Relaxed structures from a DFT study of interstitial C in GaN (P63mc)

They can include metastable forms and reference structures, such as a clean host or a free molecule. Learned potentials proposed many of the starting structures, and made any amorphous part.

A periodic cell (CGa36N36, charge +4), relaxed in DD-RSH-CAM:
73
Lattice="9.5516 0 0 4.7758 8.2719 0 0 0 10.3689" pbc="T T T"
Ga 9.549 7.36 0
Ga 3.325 1.95 0.118
Ga 6.348 7.179 0.118
C 10.246 1.433 0.976
N 6.409 1.833 1.927
N 4.788 4.586 1.931
N 7.982 4.562 1.927
N 11.163 4.575 1.933
N 9.568 7.342 1.945
N 12.763 7.344 1.933
N 3.235 1.826 2.033
N 9.673 1.77 1.985
N 6.402 7.311 2.035
Ga 7.835 0.815 2.64
Ga 4.849 0.893 2.599
Ga 3.212 3.697 2.616
Ga 6.372 3.673 2.58
Ga 9.578 3.837 2.638
Ga 4.772 6.397 2.616
Ga 8.019 6.384 2.6
Ga 11.158 6.426 2.565
Ga 1.919 0.729 2.862
N 4.789 0.909 4.533
N 3.199 3.694 4.543
N 6.365 3.683 4.521
N 4.774 6.42 4.543
N 7.981 6.436 4.534
N 11.145 6.44 4.508
N 7.964 0.917 4.554
N 9.558 3.685 4.554
N 1.61 0.912 4.723
Ga 9.507 1.87 5.127
Ga 3.28 1.899 5.184
Ga 6.344 1.865 5.159
Ga 4.784 4.595 5.194
Ga 7.927 4.61 5.159
Ga 11.182 4.625 5.16
Ga 6.368 7.244 5.186
Ga 12.735 7.312 5.16
Ga 9.565 7.351 5.187
N 3.183 1.87 7.139
N 6.294 1.862 7.093
N 4.762 4.601 7.145
N 7.9 4.647 7.094
N 11.173 4.633 7.094
N 6.34 7.335 7.144
N 12.72 7.306 7.094
N 9.534 7.361 7.143
Ga 1.599 0.914 7.251
N 9.499 1.871 7.295
Ga 7.767 0.819 7.63
Ga 9.54 3.897 7.63
Ga 4.741 0.918 7.779
Ga 3.176 3.701 7.776
Ga 6.344 3.688 7.763
Ga 4.751 6.425 7.777
Ga 11.125 6.445 7.772
Ga 7.944 6.465 7.782
Ga 9.293 1.995 9.345
N 7.841 0.884 9.602
N 9.524 3.81 9.605
N 4.723 0.929 9.738
N 3.161 3.678 9.734
N 6.36 3.685 9.719
N 11.135 6.446 9.723
N 4.77 6.459 9.734
N 7.931 6.481 9.74
N 1.29 1.096 10.316
Ga 6.346 1.855 10.342
Ga 7.936 4.614 10.343
Ga 11.136 4.617 10.347
Ga 12.72 7.356 10.346
Ga 4.768 4.604 10.354

A periodic cell (CGa36N36, charge +3, net moment 1 μB), relaxed in DD-RSH-CAM:
73
Lattice="9.5516 0 0 4.7758 8.2719 0 0 0 10.3689" pbc="T T T"
Ga 9.543 7.363 0
Ga 3.263 1.915 0.126
Ga 6.346 7.249 0.128
C 10.082 1.529 0.81
N 6.426 1.828 1.929
N 4.792 4.584 1.933
N 7.997 4.551 1.93
N 11.164 4.568 1.936
N 9.575 7.338 1.945
N 12.769 7.346 1.935
N 3.259 1.824 2.046
N 6.415 7.291 2.049
N 9.793 1.697 2.055
Ga 7.912 0.849 2.616
Ga 4.852 0.89 2.605
Ga 3.219 3.683 2.612
Ga 6.379 3.67 2.572
Ga 9.586 3.753 2.615
Ga 4.787 6.398 2.613
Ga 8.023 6.383 2.606
Ga 11.162 6.423 2.562
Ga 1.832 0.78 2.799
N 4.8 0.903 4.542
N 7.978 0.919 4.548
N 3.205 3.685 4.547
N 6.369 3.682 4.516
N 9.565 3.671 4.55
N 4.785 6.419 4.548
N 7.99 6.43 4.543
N 11.152 6.436 4.508
N 1.624 0.904 4.708
Ga 6.355 1.861 5.149
Ga 9.533 1.855 5.143
Ga 7.938 4.604 5.15
Ga 3.264 1.874 5.18
Ga 4.786 4.593 5.192
Ga 11.184 4.617 5.15
Ga 6.38 7.272 5.182
Ga 9.572 7.347 5.189
Ga 12.743 7.315 5.151
N 3.174 1.864 7.147
N 6.292 1.865 7.086
N 4.761 4.602 7.146
N 7.897 4.648 7.088
N 11.173 4.63 7.088
N 12.721 7.307 7.088
N 9.535 7.36 7.148
N 6.34 7.345 7.151
N 9.488 1.877 7.295
Ga 1.585 0.923 7.358
Ga 7.779 0.829 7.62
Ga 9.537 3.881 7.62
Ga 4.741 0.92 7.783
Ga 3.175 3.698 7.782
Ga 6.344 3.689 7.761
Ga 4.753 6.429 7.783
Ga 11.128 6.443 7.771
Ga 7.941 6.464 7.786
Ga 9.221 2.035 9.449
N 7.785 0.871 9.572
N 9.509 3.862 9.575
N 4.707 0.933 9.739
N 3.158 3.672 9.738
N 6.358 3.687 9.719
N 11.133 6.446 9.724
N 4.772 6.465 9.739
N 7.919 6.494 9.743
N 1.395 1.042 10.332
Ga 6.313 1.852 10.347
Ga 7.923 4.642 10.349
Ga 11.134 4.618 10.348
Ga 12.717 7.358 10.348
Ga 4.761 4.608 10.355

A periodic cell (CGa36N36, charge +2), relaxed in DD-RSH-CAM:
73
Lattice="9.5516 0 0 4.7758 8.2719 0 0 0 10.3689" pbc="T T T"
Ga 9.55 1.84 0.032
Ga 3.175 1.85 0.003
Ga 4.776 4.598 0.022
Ga 11.139 4.599 0.015
Ga 6.357 7.354 0.004
Ga 12.733 7.355 0.017
N 8.969 7.681 1.574
N 6.367 1.829 1.97
N 9.537 1.841 1.987
N 3.147 1.877 1.974
N 4.777 4.588 1.986
N 7.961 4.59 1.97
N 11.148 4.574 1.984
N 12.757 7.348 1.986
N 6.316 7.357 1.976
C 9.856 7.205 2.149
Ga 1.568 0.928 2.628
Ga 7.966 0.912 2.636
Ga 3.178 3.682 2.619
Ga 6.373 3.668 2.606
Ga 9.554 3.666 2.636
Ga 4.768 6.429 2.619
Ga 4.749 1.274 2.744
Ga 7.639 6.272 2.744
Ga 11.457 6.251 2.807
N 1.594 0.92 4.571
N 4.781 0.924 4.599
N 7.969 0.912 4.579
N 3.196 3.674 4.57
N 6.378 3.673 4.557
N 9.563 3.672 4.579
N 4.787 6.429 4.57
N 7.962 6.428 4.598
N 11.195 6.404 4.675
Ga 3.155 1.848 5.232
Ga 6.407 1.847 5.228
Ga 9.555 1.836 5.224
Ga 4.786 4.592 5.218
Ga 7.973 4.558 5.229
Ga 9.574 7.341 5.221
Ga 6.348 7.374 5.231
Ga 11.153 4.548 5.261
Ga 12.782 7.368 5.261
N 3.163 1.847 7.161
N 6.384 1.844 7.158
N 9.549 1.832 7.175
N 4.775 4.59 7.167
N 7.958 4.568 7.158
N 11.142 4.569 7.188
N 9.547 7.349 7.19
N 6.346 7.358 7.16
N 12.752 7.357 7.188
Ga 4.774 0.974 7.725
Ga 7.907 6.4 7.724
Ga 11.182 6.406 7.749
Ga 1.583 0.919 7.812
Ga 7.966 0.92 7.818
Ga 3.189 3.676 7.816
Ga 6.362 3.675 7.806
Ga 9.549 3.661 7.818
Ga 4.776 6.422 7.816
N 4.774 0.974 9.683
N 7.917 6.41 9.681
N 11.148 6.434 9.73
N 1.593 0.92 9.77
N 7.96 0.918 9.774
N 3.182 3.688 9.767
N 6.367 3.678 9.762
N 9.553 3.679 9.773
N 4.769 6.434 9.767
Ga 9.521 7.373 9.868
Ga 6.371 1.841 10.365
Ga 7.959 4.592 10.365

A periodic cell (CGa36N36, charge +1, net moment 1 μB), relaxed in DD-RSH-CAM:
73
Lattice="9.5516 0 0 4.7758 8.2719 0 0 0 10.3689" pbc="T T T"
Ga 4.784 4.595 0.007
C 9.881 1.658 1.653
N 3.233 1.847 1.928
N 6.303 1.843 1.943
N 7.926 4.645 1.946
N 6.375 7.317 1.93
N 4.765 4.603 1.958
N 11.136 4.583 1.953
N 9.557 7.345 1.957
N 12.735 7.36 1.952
N 9.024 2.133 2.402
Ga 1.821 0.801 2.645
Ga 4.761 0.913 2.59
Ga 3.19 3.674 2.598
Ga 6.356 3.682 2.595
Ga 4.777 6.432 2.6
Ga 11.153 6.424 2.585
Ga 7.952 6.451 2.591
Ga 7.654 0.792 2.746
Ga 9.512 3.996 2.753
N 1.601 0.921 4.549
N 4.776 0.918 4.54
N 3.188 3.683 4.545
N 6.376 3.676 4.547
N 4.776 6.435 4.545
N 7.964 6.442 4.54
N 11.15 6.433 4.537
N 7.913 0.889 4.629
N 9.557 3.739 4.633
Ga 9.539 1.849 5.147
Ga 3.2 1.853 5.188
Ga 6.335 1.857 5.228
Ga 4.783 4.596 5.187
Ga 7.93 4.622 5.229
Ga 11.178 4.617 5.225
Ga 6.366 7.34 5.185
Ga 12.737 7.319 5.223
Ga 9.559 7.353 5.188
N 3.208 1.843 7.12
N 9.557 1.828 7.116
N 4.78 4.589 7.14
N 6.373 7.324 7.117
N 9.559 7.344 7.137
N 6.357 1.844 7.157
N 7.946 4.596 7.158
N 11.164 4.598 7.157
N 12.738 7.326 7.154
Ga 1.629 0.894 7.688
Ga 7.947 0.902 7.724
Ga 9.556 3.687 7.724
Ga 4.779 0.906 7.779
Ga 3.196 3.672 7.784
Ga 6.363 3.676 7.797
Ga 4.783 6.422 7.782
Ga 7.969 6.433 7.779
Ga 11.144 6.429 7.796
N 1.677 0.873 9.615
N 4.801 0.906 9.725
N 7.957 0.905 9.682
N 3.196 3.671 9.738
N 6.379 3.674 9.749
N 9.565 3.681 9.685
N 4.789 6.432 9.737
N 7.984 6.421 9.726
N 11.157 6.426 9.746
Ga 9.61 1.797 10.039
Ga 3.211 1.826 10.334
Ga 6.393 7.341 10.334
Ga 6.381 1.832 10.354
Ga 7.976 4.588 10.355
Ga 11.149 4.583 10.352
Ga 9.565 7.347 10.365
Ga 12.748 7.354 10.351

A periodic cell (CGa36N36, net moment 2 μB), relaxed in DD-RSH-CAM:
73
Lattice="9.5516 0 0 4.7758 8.2719 0 0 0 10.3689" pbc="T T T"
C 9.192 1.66 1.56
N 3.23 1.838 1.915
N 6.29 1.834 1.907
N 4.793 4.601 1.934
N 7.976 4.587 1.938
N 11.171 4.63 1.913
N 9.538 7.34 1.932
N 12.7 7.285 1.908
N 6.371 7.364 1.937
N 9.99 2.081 2.508
Ga 7.768 0.807 2.565
Ga 4.768 0.907 2.564
Ga 3.192 3.677 2.557
Ga 6.376 3.661 2.56
Ga 4.771 6.44 2.561
Ga 7.948 6.423 2.565
Ga 11.134 6.428 2.564
Ga 1.822 0.832 2.715
Ga 9.596 3.909 2.713
N 4.79 0.916 4.516
N 7.962 0.917 4.499
N 3.191 3.677 4.515
N 6.378 3.682 4.513
N 4.79 6.435 4.514
N 7.966 6.435 4.519
N 11.151 6.444 4.516
N 1.673 0.878 4.636
N 9.56 3.761 4.634
Ga 6.372 1.847 5.144
Ga 9.584 1.853 5.08
Ga 12.749 7.348 5.144
Ga 3.233 1.854 5.201
Ga 4.783 4.596 5.154
Ga 7.941 4.619 5.198
Ga 11.185 4.626 5.199
Ga 6.381 7.32 5.2
Ga 9.556 7.353 5.163
N 6.347 1.845 7.081
N 9.548 1.831 7.07
N 3.206 1.851 7.13
N 4.778 4.592 7.112
N 7.939 4.604 7.13
N 11.169 4.602 7.129
N 6.368 7.324 7.133
N 9.546 7.344 7.115
N 12.735 7.325 7.082
Ga 1.605 0.91 7.687
Ga 7.933 0.9 7.654
Ga 9.554 3.687 7.684
Ga 4.781 0.91 7.755
Ga 3.196 3.679 7.772
Ga 6.363 3.671 7.757
Ga 4.772 6.426 7.757
Ga 7.96 6.429 7.784
Ga 11.142 6.436 7.756
N 1.613 0.914 9.634
N 7.881 0.871 9.568
N 9.561 3.697 9.628
N 4.768 0.91 9.699
N 3.194 3.679 9.722
N 6.374 3.672 9.711
N 4.777 6.436 9.711
N 7.953 6.427 9.731
N 11.135 6.428 9.7
Ga 9.499 1.808 10.051
Ga 3.179 1.832 10.328
Ga 6.366 1.826 10.319
Ga 7.981 4.572 10.339
Ga 11.138 4.59 10.326
Ga 9.549 7.349 10.342
Ga 6.36 7.378 10.339
Ga 12.728 7.355 10.32
Ga 4.786 4.598 10.353

A periodic cell (CGa36N36, charge -1, net moment 1 μB), relaxed in DD-RSH-CAM:
73
Lattice="9.5516 0 0 4.7758 8.2719 0 0 0 10.3689" pbc="T T T"
C 9.189 1.659 1.693
N 3.23 1.837 1.89
N 6.244 1.837 1.892
N 4.787 4.601 1.939
N 7.973 4.581 1.933
N 11.167 4.627 1.888
N 9.529 7.335 1.933
N 12.679 7.252 1.897
N 6.366 7.367 1.934
Ga 7.742 0.8 2.531
Ga 3.172 3.665 2.548
Ga 4.752 0.904 2.563
Ga 6.373 3.651 2.555
Ga 4.76 6.448 2.558
Ga 7.937 6.414 2.565
Ga 11.123 6.414 2.562
Ga 1.814 0.855 2.707
Ga 9.609 3.877 2.697
N 9.97 2.058 2.765
N 4.793 0.915 4.516
N 7.914 0.891 4.483
N 3.188 3.675 4.511
N 6.377 3.678 4.513
N 4.786 6.438 4.515
N 7.96 6.43 4.517
N 11.152 6.445 4.515
N 9.556 3.828 4.642
N 1.735 0.84 4.651
Ga 9.594 1.856 4.857
Ga 6.378 1.838 5.147
Ga 4.78 4.596 5.145
Ga 12.742 7.359 5.146
Ga 3.24 1.849 5.207
Ga 7.939 4.623 5.202
Ga 11.181 4.631 5.202
Ga 6.386 7.315 5.207
Ga 9.551 7.349 5.153
N 9.552 1.833 6.986
N 6.357 1.844 7.09
N 3.213 1.855 7.137
N 4.78 4.595 7.107
N 7.938 4.604 7.137
N 11.175 4.605 7.133
N 6.369 7.322 7.142
N 9.543 7.343 7.108
N 12.738 7.335 7.09
Ga 1.581 0.928 7.666
Ga 4.787 0.909 7.749
Ga 7.974 0.924 7.661
Ga 9.557 3.656 7.662
Ga 11.144 6.441 7.75
Ga 3.199 3.682 7.769
Ga 6.364 3.671 7.757
Ga 4.772 6.428 7.759
Ga 7.959 6.428 7.787
N 1.619 0.92 9.619
N 7.915 0.892 9.591
N 9.568 3.699 9.612
N 4.778 0.905 9.689
N 3.2 3.683 9.717
N 6.374 3.676 9.71
N 4.78 6.437 9.712
N 7.955 6.428 9.733
N 11.137 6.439 9.69
Ga 9.533 1.828 10.196
Ga 3.185 1.828 10.311
Ga 6.375 1.826 10.318
Ga 7.992 4.567 10.335
Ga 11.137 4.597 10.309
Ga 9.55 7.349 10.343
Ga 6.362 7.391 10.336
Ga 12.731 7.365 10.32
Ga 4.788 4.601 10.361

A periodic cell (CGa36N36, charge -2), relaxed in DD-RSH-CAM:
73
Lattice="9.5516 0 0 4.7758 8.2719 0 0 0 10.3689" pbc="T T T"
Ga 4.816 4.592 0.021
C 9.926 1.995 1.812
N 3.312 1.85 1.893
N 6.294 1.794 1.904
N 8.011 4.605 1.902
N 11.262 4.687 1.915
N 6.42 7.311 1.927
N 9.573 7.332 1.948
N 12.755 7.323 1.931
N 4.852 4.581 1.964
Ga 1.737 0.906 2.524
Ga 4.768 0.9 2.577
Ga 6.483 3.603 2.573
Ga 3.226 3.671 2.55
Ga 9.64 3.753 2.574
Ga 4.813 6.433 2.572
Ga 7.98 6.402 2.57
Ga 11.179 6.426 2.585
Ga 7.651 0.729 2.772
N 8.961 1.892 2.902
N 1.641 0.889 4.5
N 4.742 0.907 4.537
N 6.405 3.648 4.537
N 3.222 3.674 4.521
N 4.785 6.426 4.537
N 7.966 6.429 4.527
N 11.154 6.418 4.54
N 9.62 3.8 4.575
N 7.75 0.774 4.748
Ga 9.464 1.823 4.8
Ga 4.816 4.583 5.149
Ga 3.163 1.836 5.156
Ga 6.297 1.83 5.244
Ga 7.995 4.593 5.164
Ga 11.192 4.601 5.188
Ga 9.564 7.34 5.16
Ga 6.379 7.359 5.151
Ga 12.727 7.273 5.255
N 9.543 1.827 7.005
N 3.196 1.841 7.108
N 4.8 4.587 7.119
N 7.957 4.596 7.115
N 11.189 4.595 7.133
N 6.378 7.335 7.106
N 9.567 7.338 7.12
N 6.338 1.847 7.179
N 12.753 7.3 7.189
Ga 1.571 0.93 7.682
Ga 7.982 0.919 7.695
Ga 9.571 3.646 7.673
Ga 4.764 0.903 7.769
Ga 3.212 3.67 7.765
Ga 6.384 3.677 7.78
Ga 4.804 6.416 7.783
Ga 7.969 6.428 7.755
Ga 11.151 6.415 7.793
N 1.643 0.912 9.621
N 9.588 3.711 9.606
N 4.792 0.898 9.703
N 7.971 0.916 9.661
N 3.226 3.68 9.715
N 6.399 3.672 9.729
N 4.808 6.429 9.735
N 7.98 6.434 9.704
N 11.165 6.437 9.729
Ga 3.202 1.831 10.33
Ga 6.391 1.812 10.336
Ga 9.588 1.85 10.309
Ga 8.017 4.583 10.329
Ga 6.394 7.38 10.345
Ga 12.763 7.375 10.348
Ga 11.161 4.582 10.352
Ga 9.57 7.343 10.358

A periodic cell (CGa36N36), relaxed in DD-RSH-CAM:
73
Lattice="9.5516 0 0 4.7758 8.2719 0 0 0 10.3689" pbc="T T T"
C 9.209 1.661 1.75
N 3.233 1.845 1.889
N 6.263 1.85 1.884
N 4.785 4.605 1.934
N 7.974 4.572 1.921
N 11.172 4.625 1.893
N 9.536 7.337 1.929
N 12.701 7.277 1.89
N 6.367 7.37 1.923
Ga 7.702 0.79 2.569
Ga 4.765 0.91 2.559
Ga 3.184 3.672 2.556
Ga 6.363 3.663 2.563
Ga 4.767 6.443 2.565
Ga 7.941 6.415 2.557
Ga 11.139 6.426 2.56
Ga 1.87 0.831 2.709
Ga 9.61 3.939 2.707
N 9.936 2.032 2.759
N 4.789 0.917 4.51
N 7.913 0.894 4.497
N 3.189 3.676 4.512
N 6.376 3.679 4.513
N 4.785 6.439 4.515
N 7.961 6.428 4.507
N 11.154 6.441 4.51
N 1.717 0.852 4.624
N 9.56 3.804 4.618
Ga 9.581 1.846 4.922
Ga 4.781 4.597 5.149
Ga 9.553 7.35 5.148
Ga 6.369 1.842 5.158
Ga 3.237 1.853 5.205
Ga 7.939 4.619 5.197
Ga 11.184 4.628 5.203
Ga 6.384 7.315 5.2
Ga 12.742 7.353 5.156
N 9.551 1.831 7.002
N 6.355 1.842 7.097
N 3.205 1.85 7.134
N 4.777 4.593 7.106
N 7.943 4.601 7.131
N 11.165 4.601 7.133
N 6.369 7.325 7.133
N 9.544 7.342 7.101
N 12.736 7.336 7.097
Ga 1.584 0.922 7.673
Ga 4.782 0.906 7.743
Ga 7.966 0.92 7.671
Ga 9.553 3.658 7.673
Ga 11.14 6.439 7.745
Ga 3.197 3.681 7.764
Ga 6.362 3.672 7.751
Ga 4.772 6.426 7.752
Ga 7.962 6.429 7.772
N 1.613 0.914 9.635
N 7.928 0.9 9.613
N 9.559 3.689 9.636
N 4.774 0.904 9.685
N 3.196 3.681 9.714
N 6.37 3.677 9.704
N 4.779 6.435 9.706
N 7.96 6.43 9.721
N 11.135 6.434 9.689
Ga 9.546 1.829 10.173
Ga 3.188 1.831 10.306
Ga 6.362 1.828 10.302
Ga 7.977 4.58 10.319
Ga 11.141 4.596 10.307
Ga 9.552 7.349 10.337
Ga 6.367 7.372 10.321
Ga 12.727 7.354 10.306
Ga 4.785 4.6 10.353

A periodic cell (CGa36N36, charge +1, net moment 1 μB), relaxed in HSE06:
73
Lattice="9.5516 0 0 4.7758 8.2719 0 0 0 10.3689" pbc="T T T"
Ga 9.56 1.838 0.007
C 9.882 7.172 1.653
N 3.149 1.888 1.946
N 11.151 4.56 1.928
N 6.3 7.359 1.942
N 12.787 7.363 1.926
N 6.359 1.826 1.954
N 9.54 1.847 1.957
N 4.782 4.588 1.956
N 7.958 4.604 1.952
N 9.023 7.648 2.402
Ga 1.579 0.925 2.595
Ga 7.965 0.917 2.599
Ga 3.177 3.695 2.592
Ga 6.377 3.667 2.587
Ga 9.552 3.676 2.6
Ga 11.371 6.319 2.639
Ga 4.76 6.426 2.592
Ga 7.651 6.308 2.745
Ga 4.736 1.24 2.754
N 1.6 0.919 4.546
N 7.964 0.925 4.544
N 3.187 3.685 4.54
N 6.374 3.676 4.538
N 9.552 3.678 4.544
N 4.775 6.432 4.541
N 11.152 6.436 4.543
N 4.782 0.983 4.634
N 7.913 6.404 4.627
Ga 9.539 7.364 5.145
Ga 9.559 1.839 5.188
Ga 3.153 1.865 5.23
Ga 6.403 1.86 5.227
Ga 4.783 4.596 5.189
Ga 7.961 4.561 5.223
Ga 11.141 4.585 5.184
Ga 6.334 7.372 5.228
Ga 12.75 7.368 5.186
N 9.557 1.832 7.14
N 4.784 4.586 7.136
N 11.149 4.566 7.116
N 9.558 7.343 7.113
N 12.76 7.358 7.118
N 3.172 1.838 7.158
N 6.387 1.84 7.158
N 7.963 4.569 7.154
N 6.358 7.358 7.156
Ga 4.78 0.927 7.727
Ga 7.948 6.417 7.725
Ga 11.18 6.409 7.687
Ga 1.587 0.919 7.798
Ga 7.973 0.914 7.785
Ga 3.193 3.675 7.78
Ga 6.368 3.671 7.797
Ga 9.559 3.664 7.782
Ga 4.779 6.421 7.778
N 11.23 6.387 9.614
N 1.603 0.916 9.749
N 4.789 0.92 9.688
N 7.972 0.913 9.738
N 3.209 3.662 9.726
N 6.382 3.667 9.747
N 9.565 3.675 9.736
N 4.802 6.42 9.724
N 7.958 6.42 9.684
Ga 9.613 7.308 10.048
Ga 11.169 4.583 10.334
Ga 12.764 7.341 10.334
Ga 3.201 1.829 10.356
Ga 6.373 1.825 10.353
Ga 4.789 4.589 10.365
Ga 7.972 4.597 10.352
Ga 6.382 7.347 10.355

A periodic cell (CGa36N36, charge +2), relaxed in DD-RSH-CAM:
73
Lattice="9.5516 0 0 4.7758 8.2719 0 0 0 10.3689" pbc="T T T"
Ga 3.181 1.84 0.017
Ga 6.357 1.84 0.004
Ga 4.774 4.597 0.032
Ga 7.951 4.608 0.003
Ga 6.363 7.357 0.015
Ga 9.552 7.355 0.022
N 8.969 2.167 1.574
N 3.205 1.834 1.986
N 6.316 1.843 1.976
N 4.761 4.598 1.987
N 7.923 4.634 1.974
N 11.143 4.587 1.97
N 6.372 7.332 1.984
N 9.553 7.345 1.986
N 12.737 7.348 1.97
C 9.856 1.69 2.149
Ga 4.768 0.915 2.619
Ga 3.19 3.67 2.636
Ga 6.344 3.686 2.628
Ga 4.778 6.423 2.636
Ga 7.953 6.44 2.619
Ga 11.149 6.425 2.606
Ga 7.639 0.758 2.744
Ga 9.525 4.031 2.744
Ga 1.906 0.736 2.807
N 4.787 0.914 4.57
N 7.963 0.914 4.598
N 3.194 3.67 4.579
N 6.37 3.678 4.571
N 9.557 3.681 4.599
N 4.788 6.429 4.579
N 7.972 6.431 4.57
N 11.154 6.431 4.557
N 1.643 0.89 4.675
Ga 9.574 1.826 5.221
Ga 6.348 1.86 5.231
Ga 4.779 4.593 5.224
Ga 7.931 4.605 5.232
Ga 11.183 4.605 5.228
Ga 9.562 7.349 5.218
Ga 12.749 7.316 5.229
Ga 3.23 1.854 5.261
Ga 6.377 7.305 5.261
N 3.2 1.842 7.188
N 6.346 1.844 7.16
N 9.547 1.835 7.19
N 4.773 4.59 7.175
N 7.938 4.604 7.161
N 11.16 4.601 7.158
N 6.366 7.326 7.188
N 9.551 7.347 7.167
N 12.734 7.325 7.158
Ga 1.631 0.891 7.749
Ga 7.907 0.886 7.724
Ga 9.549 3.731 7.725
Ga 4.776 0.907 7.816
Ga 3.19 3.677 7.818
Ga 6.359 3.676 7.812
Ga 4.773 6.418 7.818
Ga 7.965 6.434 7.816
Ga 11.138 6.432 7.806
N 1.596 0.919 9.73
N 7.917 0.895 9.681
N 9.55 3.732 9.683
N 4.769 0.919 9.767
N 3.184 3.675 9.774
N 6.368 3.677 9.77
N 4.777 6.436 9.773
N 7.958 6.445 9.767
N 11.143 6.435 9.762
Ga 9.521 1.858 9.868
Ga 11.146 4.598 10.365
Ga 12.735 7.35 10.365
